Relaxed structures: SrHfPt

Films of SrHfPt with (100) faces were cut to different thicknesses. Each has the bulk's composition, and bare surfaces. Indices refer to the conventional cell of the ordered crystal (P4/nmm). The in-plane lattice was held at the bulk's, and all atoms relaxed.

The (100) surface of SrHfPt (P4/nmm), 4.7 Å film, relaxed in r2SCAN:
6
Lattice="4.6908 0 0 0 7.3996 0 0 0 15.3307" pbc="T T F"
Sr 2.345 3.128 6.071
Hf 0 6.72 6.737
Pt 2.345 5.771 7.615
Pt 0 1.629 7.715
Hf 2.345 0.679 8.594
Sr 0 4.271 9.26

The (100) surface of SrHfPt (P4/nmm), 4.7 Å film, relaxed in PBEsol:
6
Lattice="4.6564 0 0 0 7.3 0 0 0 15.3307" pbc="T T F"
Sr 2.328 3.066 6.083
Hf 0 6.614 6.733
Pt 2.328 5.672 7.627
Pt 0 1.628 7.704
Hf 2.328 0.686 8.598
Sr 0 4.234 9.248

The (100) surface of SrHfPt (P4/nmm), 7.0 Å film, relaxed in r2SCAN:
9
Lattice="4.6908 0 0 0 7.3996 0 0 0 17.6614" pbc="T T F"
Sr 2.345 2.786 6.302
Hf 0 7.343 6.588
Pt 2.345 6.098 6.675
Hf 2.345 0.045 8.831
Pt 0 1.28 8.831
Sr 0 4.608 8.831
Pt 2.345 6.098 10.986
Hf 0 7.343 11.074
Sr 2.345 2.786 11.36

The (100) surface of SrHfPt (P4/nmm), 7.0 Å film, relaxed in PBEsol:
9
Lattice="4.6564 0 0 0 7.3 0 0 0 17.6614" pbc="T T F"
Sr 2.328 2.739 6.349
Hf 0 7.245 6.59
Pt 2.328 5.994 6.687
Hf 2.328 0.047 8.831
Pt 0 1.284 8.831
Sr 0 4.583 8.831
Pt 2.328 5.994 10.974
Hf 0 7.245 11.071
Sr 2.328 2.739 11.313

The (100) surface of SrHfPt (P4/nmm), 9.3 Å film, relaxed in r2SCAN:
12
Lattice="4.6908 0 0 0 7.3996 0 0 0 19.992" pbc="T T F"
Sr 2.345 2.65 6.36
Hf 0 7.119 6.562
Pt 2.345 5.878 6.821
Pt 0 1.234 8.682
Sr 0 4.574 8.838
Hf 2.345 7.369 8.867
Hf 0 0.031 11.125
Sr 2.345 2.825 11.154
Pt 2.345 6.166 11.31
Pt 0 1.521 13.171
Hf 2.345 0.281 13.43
Sr 0 4.75 13.632

The (100) surface of SrHfPt (P4/nmm), 9.3 Å film, relaxed in PBEsol:
12
Lattice="4.6564 0 0 0 7.3 0 0 0 19.992" pbc="T T F"
Sr 2.328 2.572 6.413
Hf 0 6.989 6.571
Pt 2.328 5.748 6.84
Pt 0 1.215 8.68
Sr 0 4.518 8.855
Hf 2.328 7.249 8.87
Hf 0 0.051 11.122
Sr 2.328 2.782 11.137
Pt 2.328 6.085 11.312
Pt 0 1.552 13.152
Hf 2.328 0.311 13.421
Sr 0 4.728 13.579

The (100) surface of SrHfPt (P4/nmm), 11.7 Å film, relaxed in r2SCAN:
15
Lattice="4.6908 0 0 0 7.3996 0 0 0 22.3227" pbc="T T F"
Sr 2.345 2.751 6.324
Hf 0 7.284 6.561
Pt 2.345 6.033 6.746
Hf 2.345 0.065 8.833
Pt 0 1.316 8.76
Sr 0 4.661 8.821
Hf 0 0.067 11.161
Sr 2.345 2.741 11.161
Pt 2.345 6.156 11.161
Hf 2.345 0.065 13.49
Sr 0 4.661 13.501
Pt 0 1.316 13.563
Pt 2.345 6.033 15.577
Hf 0 7.284 15.761
Sr 2.345 2.751 15.999

The (100) surface of SrHfPt (P4/nmm), 11.7 Å film, relaxed in PBEsol:
15
Lattice="4.6564 0 0 0 7.3 0 0 0 22.3227" pbc="T T F"
Sr 2.328 2.698 6.388
Hf 0 7.165 6.578
Pt 2.328 5.917 6.776
Hf 2.328 0.069 8.843
Pt 0 1.319 8.758
Sr 0 4.622 8.853
Hf 0 0.094 11.161
Sr 2.328 2.713 11.161
Pt 2.328 6.082 11.161
Hf 2.328 0.069 13.48
Sr 0 4.622 13.47
Pt 0 1.319 13.564
Pt 2.328 5.917 15.547
Hf 0 7.165 15.745
Sr 2.328 2.698 15.935
